Computed properties of Pd4NiPt4 (I4/mmm)

This crystal was derived from Pd4Ni5 (I4/mmm) by replacing 80% of the Ni by Pt in an ordered pattern.

The DFT code relaxed the cell in PBEsol, with the DFT code's soft PAW datasets, plane waves to 420 eV, Gaussian smearing of 0.1 eV. A copy was also relaxed with the hybrid HSE06, the machine-learned potential PET-OMat-S and r2SCAN.

Computing times, on virtual CPUs of a shared Intel Xeon server
Method | k-points | One run
PBEsol | 9×9×9 | 1.9 min on 2 CPUs
r2SCAN | 9×9×9 | 73 s on 2 CPUs
HSE06 | 9×9×9 | 1.7 min on 16 CPUs
HISS | 9×9×9 | 2 min on 16 CPUs
PET-OMat-S | n/a | under 1 s on 1 CPU
PBEsol+DMFT (w2dynamics) | 10×10×10 | not given
One run is the wall time to compute the 9-atom cell from scratch, at fixed geometry with those k-points, plus any analysis of its bands, orbitals and charges, which differs between methods. DMFT's k-points and times are for primitive cells, which can have fewer atoms, and one run covers its bands and all the iterations of its loop.

HSE06 tends to make a metal's bands too wide and its moments too large, so a GGA is often nearer to measurement. The density of states is a broadened average over interpolated bands, and can be 20% or more from the value at the Fermi level itself. Bulk Pd4NiPt4 was computed with parallel spins. At its relaxed geometry under PBEsol, the lower of two antiparallel starts ends about 25 meV per magnetic atom higher, and no other order was tried.

Formation energy (eV/atom): PBEsol gives −0.019, PET-OMat-S gives −0.038
Spin moment per atom (μB): PBEsol gives 0.28, HSE06 gives 0.54, r2SCAN gives 0.46
Volume per atom (Å³): PBEsol gives 14.36, PET-OMat-S gives 14.97
Bulk modulus (GPa): PBEsol gives 239, PET-OMat-S gives 198
Density of states within 0.4 eV of E_F (states/eV per atom): PBEsol gives 1.57, HSE06 gives 0.53, r2SCAN gives 1.22
Shear modulus (GPa): PBEsol gives 73, PET-OMat-S gives 53
Debye temperature from elasticity (K): PBEsol gives 291, PET-OMat-S gives 251

It has no band gap in PBEsol, and the states at the Fermi level are mainly Pt d and Pd d. It has none in HSE06 or HISS either. Dynamical mean-field theory (PBEsol+DMFT in w2dynamics; U = 8.5 eV and J = 0.93 eV on Ni d; U = 5.1 eV and J = 0.7 eV on Pd d) describes the paramagnet at 600 K. Such results depend on U and J. The paramagnet is a Fermi liquid. It has a mass enhancement of 1.2 and no large unscreened d moment.

At 0 K, PBEsol finds no imaginary vibration at the zone centre, though r2SCAN finds a vibration that is very soft or unstable. Its PBEsol energy of mixing from Pd4Ni5 and Pd4Pt5 in the I4/mmm structure is −8 meV/atom.

The crystal is tetragonal, I4/mmm (No. 139), with a = 8.184 Å, c = 3.858 Å. Its sites are Ni 2a (0, 0, 0); Pt 8h (0.337, 0.337, 0); Pd 8i (0, 0.330, 0).